Lu2FeCo3 (P63/mmc)

The starting structure is that of HoFe2 (P63/mmc), with the Fe on one of its sites replaced by Co, and Ho replaced by Lu.

Method
VASP relaxed the atoms and the lattice in PBE, with PBE PAW potentials (Fe_pv, Co, Lu_3), a 520 eV cutoff, Gaussian smearing of 0.1 eV and 6×6×3 k-points along the computed cell's own vectors. The spins are collinear and spin–orbit coupling is left out, so no moment has an orbital part. An atom's moment is the part within a sphere round it, so the atoms' moments needn't add up to the cell's. In a test, such moments on V to Ni lay typically 0.2 to 0.4 μB from measured ordered moments. In a test, a search of spin orders like the one below ended with antiparallel spins for three in four known antiferromagnets, and with parallel ones for seven in eight ferromagnets.

Computing times, on virtual CPUs of a shared server
Method | k-points | Work | Runs | Total CPU time
PBE (VASP) | 6×6×3 | 1 cell of 12 atoms, relaxed | 7 | 7 h
A total includes any relaxation, mostly from another method's geometry, and further runs for band edges, spin states, other properties or references, whose cells and meshes can differ.

The PBE formation energy is against the pure elements, each relaxed by the same method, and has no fitted corrections. In a test on known compounds, such values lay typically 0.05 eV per atom from measured enthalpies, and over 0.18 in one case of ten. It doesn't show whether the crystal is stable against other compounds.

Results
Net spin moment of the 12-atom cell: PBE gives 9.32 μB
Formation energy: PBE gives −0.261 eV/atom
Volume: PBE gives 14.89 Å³ per atom

In PBE the state given has parallel spins, and no gap or one of under 0.1 eV. Its spins started with sizes of 3 μB on Fe and 2.5 μB on Co. The crystal was first relaxed from a start with parallel spins, and two other patterns of signs were then tried at that geometry. The first state is the one given. The nearest other had antiparallel spins that cancel, and lay 20 meV per atom of Co or Fe above it. An order that wasn't tried may lie lower. The relaxation kept the symmetry of the atoms and their starting spins. Any distortions of under 0.02 Å were then averaged out.

Structure
The crystal is hexagonal, P63/mmc (No. 194), with a = 5.085 Å, c = 7.980 Å. These and the sites are of the conventional cell, and the computed one has 12 atoms.

Element | Site | Position | Spin moment in PBE (μB)
Fe | 2a | 0, 0, 0 | 2.25
Co | 6h | 0.1688, 0.3377, 1/4 | 1.07
Lu | 4f | 2/3, 1/3, 0.0617 | −0.33